Relaxed structures: FeS2

In FeS2, every Fe atom was replaced by Ru or Os. Each began in the structure of FeS2, and the atoms and the lattice relaxed within its symmetry.

FeS2 (Pa-3), relaxed in PBEsol (GPAW):
{"group": "Pa-3", "cell": {"a": 5.341}, "sites": [["Fe", "4a", 0, 0, 0], ["S", "8c", 0.1181, 0.6181, 0.8819]]}

RuS2 (Pa-3), relaxed in PBEsol (GPAW):
{"group": "Pa-3", "cell": {"a": 5.581}, "sites": [["Ru", "4a", 0, 0, 0], ["S", "8c", 0.1137, 0.6137, 0.8863]]}

OsS2 (Pa-3), relaxed in PBEsol (GPAW):
{"group": "Pa-3", "cell": {"a": 5.597}, "sites": [["Os", "4a", 0, 0, 0], ["S", "8c", 0.1161, 0.6161, 0.8839]]}

OsS2 (Pa-3), relaxed in PBE (VASP):
{"group": "Pa-3", "cell": {"a": 5.665}, "sites": [["Os", "4a", 0, 0, 0], ["S", "8c", 0.1158, 0.6158, 0.8842]]}

OsS2 (Pa-3), held on the lattice of FeS2, relaxed in PBEsol (GPAW):
{"group": "Pa-3", "cell": {"a": 5.341}, "sites": [["Os", "4a", 0, 0, 0], ["S", "8c", 0.1139, 0.6139, 0.8861]]}
